Relaxed structures: V3Sn

The amount of Mo in V3Sn was varied, by putting it in place of one V atom in cells of 32, 16 and 8 atoms. In each cell the atoms and the lattice relaxed.

V3Sn (Pm-3n), relaxed in optB88-vdW (VASP):
{"group": "Pm-3n", "cell": {"a": 4.955}, "sites": [["Sn", "2a", 0, 0, 0], ["V", "6c", 0, 0.5, 0.25]]}

V3Sn (Pm-3n), relaxed in LAK (VASP):
{"group": "Pm-3n", "cell": {"a": 5.007}, "sites": [["Sn", "2a", 0, 0, 0], ["V", "6c", 0, 0.5, 0.25]]}

Mo substituting for V in V3Sn (Pm-3n), 4.17% Mo, relaxed in r2SCAN (our DFT code):
{"group": "I-4m2", "cell": {"a": 9.876, "c": 9.894}, "sites": [["Mo", "2a", 0, 0, 0], ["Sn", "8i", 0, 0.25, 0.3741], ["Sn", "8i", 0, 0.2528, 0.8727], ["V", "2b", 0, 0, 0.5], ["V", "2c", 0, 0.5, 0.25], ["V", "2d", 0, 0.5, 0.75], ["V", "4e", 0, 0, 0.2497], ["V", "4f", 0, 0.5, 0.0013], ["V", "16j", 0.1246, 0.2503, 0.1239], ["V", "16j", 0.1252, 0.2494, 0.6235]]}

Mo substituting for V in V3Sn (Pm-3n), 4.17% Mo, relaxed in PBEsol (our DFT code):
{"group": "I-4m2", "cell": {"a": 9.807, "c": 9.824}, "sites": [["Mo", "2a", 0, 0, 0], ["Sn", "8i", 0, 0.25, 0.3738], ["Sn", "8i", 0, 0.2527, 0.8723], ["V", "2b", 0, 0, 0.5], ["V", "2c", 0, 0.5, 0.25], ["V", "2d", 0, 0.5, 0.75], ["V", "4e", 0, 0, 0.2501], ["V", "4f", 0, 0.5, 0.0012], ["V", "16j", 0.1246, 0.2503, 0.1235], ["V", "16j", 0.1254, 0.2494, 0.6232]]}

Mo substituting for V in V3Sn (Pm-3n), 4.17% Mo, relaxed in BEEF-vdW (VASP):
{"group": "I-4m2", "cell": {"a": 9.943, "c": 9.948}, "sites": [["Mo", "2a", 0, 0, 0], ["Sn", "8i", 0, 0.25, 0.3738], ["Sn", "8i", 0, 0.2527, 0.8724], ["V", "2b", 0, 0, 0.5], ["V", "2c", 0, 0.5, 0.25], ["V", "2d", 0, 0.5, 0.75], ["V", "4e", 0, 0, 0.2502], ["V", "4f", 0, 0.5, 0.0011], ["V", "16j", 0.1249, 0.2502, 0.1236], ["V", "16j", 0.1256, 0.2494, 0.6232]]}

Mo substituting for V in V3Sn (Pm-3n), 4.17% Mo, relaxed in HSE06 (our DFT code):
{"group": "I-4m2", "cell": {"a": 9.829, "c": 9.848}, "sites": [["Mo", "2a", 0, 0, 0], ["Sn", "8i", 0, 0.2504, 0.3745], ["Sn", "8i", 0, 0.2521, 0.8721], ["V", "2b", 0, 0, 0.5], ["V", "2c", 0, 0.5, 0.25], ["V", "2d", 0, 0.5, 0.75], ["V", "4e", 0, 0, 0.2519], ["V", "4f", 0, 0.5, 0.0003], ["V", "16j", 0.1239, 0.2502, 0.124], ["V", "16j", 0.1258, 0.2494, 0.6232]]}

Mo substituting for V in V3Sn (Pm-3n), 4.17% Mo, relaxed in HISS (our DFT code):
{"group": "I-4m2", "cell": {"a": 9.787, "c": 9.811}, "sites": [["Mo", "2a", 0, 0, 0], ["Sn", "8i", 0, 0.2503, 0.3744], ["Sn", "8i", 0, 0.2523, 0.8726], ["V", "2b", 0, 0, 0.5], ["V", "2c", 0, 0.5, 0.25], ["V", "2d", 0, 0.5, 0.75], ["V", "4e", 0, 0, 0.2521], ["V", "4f", 0, 0.5, 0.0008], ["V", "16j", 0.1242, 0.2502, 0.1241], ["V", "16j", 0.1254, 0.2493, 0.6234]]}

Mo substituting for V in V3Sn (Pm-3n), 8.33% Mo, relaxed in r2SCAN (our DFT code):
{"group": "I-42m", "cell": {"a": 6.991, "c": 9.914}, "sites": [["Mo", "2a", 0, 0, 0], ["Sn", "8i", 0.247, 0.247, 0.3718], ["V", "2b", 0, 0, 0.5], ["V", "4e", 0, 0, 0.2483], ["V", "16j", 0.1246, 0.3748, 0.1225]]}

Mo substituting for V in V3Sn (Pm-3n), 8.33% Mo, relaxed in PBEsol (our DFT code):
{"group": "I-42m", "cell": {"a": 6.938, "c": 9.859}, "sites": [["Mo", "2a", 0, 0, 0], ["Sn", "8i", 0.247, 0.247, 0.3715], ["V", "2b", 0, 0, 0.5], ["V", "4e", 0, 0, 0.2485], ["V", "16j", 0.125, 0.3746, 0.1222]]}

Mo substituting for V in V3Sn (Pm-3n), 8.33% Mo, relaxed in BEEF-vdW (VASP):
{"group": "I-42m", "cell": {"a": 7.033, "c": 9.985}, "sites": [["Mo", "2a", 0, 0, 0], ["Sn", "8i", 0.2471, 0.2471, 0.3714], ["V", "2b", 0, 0, 0.5], ["V", "4e", 0, 0, 0.2488], ["V", "16j", 0.1248, 0.3747, 0.1221]]}

Mo substituting for V in V3Sn (Pm-3n), 8.33% Mo, relaxed in HSE06 (our DFT code):
{"group": "I-42m", "cell": {"a": 6.95, "c": 9.877}, "sites": [["Mo", "2a", 0, 0, 0], ["Sn", "8i", 0.2474, 0.2474, 0.372], ["V", "2b", 0, 0, 0.5], ["V", "4e", 0, 0, 0.2493], ["V", "16j", 0.1249, 0.3741, 0.1228]]}

Mo substituting for V in V3Sn (Pm-3n), 8.33% Mo, relaxed in HISS (our DFT code):
{"group": "I-42m", "cell": {"a": 6.922, "c": 9.848}, "sites": [["Mo", "2a", 0, 0, 0], ["Sn", "8i", 0.2477, 0.2477, 0.3725], ["V", "2b", 0, 0, 0.5], ["V", "4e", 0, 0, 0.2504], ["V", "16j", 0.1251, 0.3736, 0.1232]]}

Mo substituting for V in V3Sn (Pm-3n), 16.7% Mo, relaxed in r2SCAN (our DFT code):
{"group": "P-4m2", "cell": {"a": 4.95, "c": 4.981}, "sites": [["Mo", "1a", 0, 0, 0], ["Sn", "2g", 0, 0.5, 0.2635], ["V", "1d", 0, 0, 0.5], ["V", "4k", 0.2503, 0.5, 0.7606]]}

Mo substituting for V in V3Sn (Pm-3n), 16.7% Mo, relaxed in PBEsol (our DFT code):
{"group": "P-4m2", "cell": {"a": 4.915, "c": 4.949}, "sites": [["Mo", "1a", 0, 0, 0], ["Sn", "2g", 0, 0.5, 0.2642], ["V", "1d", 0, 0, 0.5], ["V", "4k", 0.2504, 0.5, 0.7612]]}

Mo substituting for V in V3Sn (Pm-3n), 16.7% Mo, relaxed in BEEF-vdW (VASP):
{"group": "P-4m2", "cell": {"a": 4.982, "c": 5.014}, "sites": [["Mo", "1a", 0, 0, 0], ["Sn", "2g", 0, 0.5, 0.2644], ["V", "1d", 0, 0, 0.5], ["V", "4k", 0.2504, 0.5, 0.7614]]}

Mo substituting for V in V3Sn (Pm-3n), 16.7% Mo, relaxed in optB88-vdW (VASP):
{"group": "P-4m2", "cell": {"a": 4.966, "c": 5.014}, "sites": [["Mo", "1a", 0, 0, 0], ["Sn", "2g", 0, 0.5, 0.2662], ["V", "1d", 0, 0, 0.5], ["V", "4k", 0.2494, 0.5, 0.7632]]}

Mo substituting for V in V3Sn (Pm-3n), 16.7% Mo, relaxed in LAK (VASP):
{"group": "P-4m2", "cell": {"a": 5.02, "c": 5.044}, "sites": [["Mo", "1a", 0, 0, 0], ["Sn", "2g", 0, 0.5, 0.2649], ["V", "1d", 0, 0, 0.5], ["V", "4k", 0.2508, 0.5, 0.762]]}

Mo substituting for V in V3Sn (Pm-3n), 16.7% Mo, relaxed in HSE06 (our DFT code):
{"group": "P-4m2", "cell": {"a": 4.917, "c": 4.973}, "sites": [["Mo", "1a", 0, 0, 0], ["Sn", "2g", 0, 0.5, 0.2626], ["V", "1d", 0, 0, 0.5], ["V", "4k", 0.2481, 0.5, 0.7591]]}

Mo substituting for V in V3Sn (Pm-3n), 16.7% Mo, relaxed in HISS (our DFT code):
{"group": "P-4m2", "cell": {"a": 4.894, "c": 4.968}, "sites": [["Mo", "1a", 0, 0, 0], ["Sn", "2g", 0, 0.5, 0.2606], ["V", "1d", 0, 0, 0.5], ["V", "4k", 0.2452, 0.5, 0.7567]]}
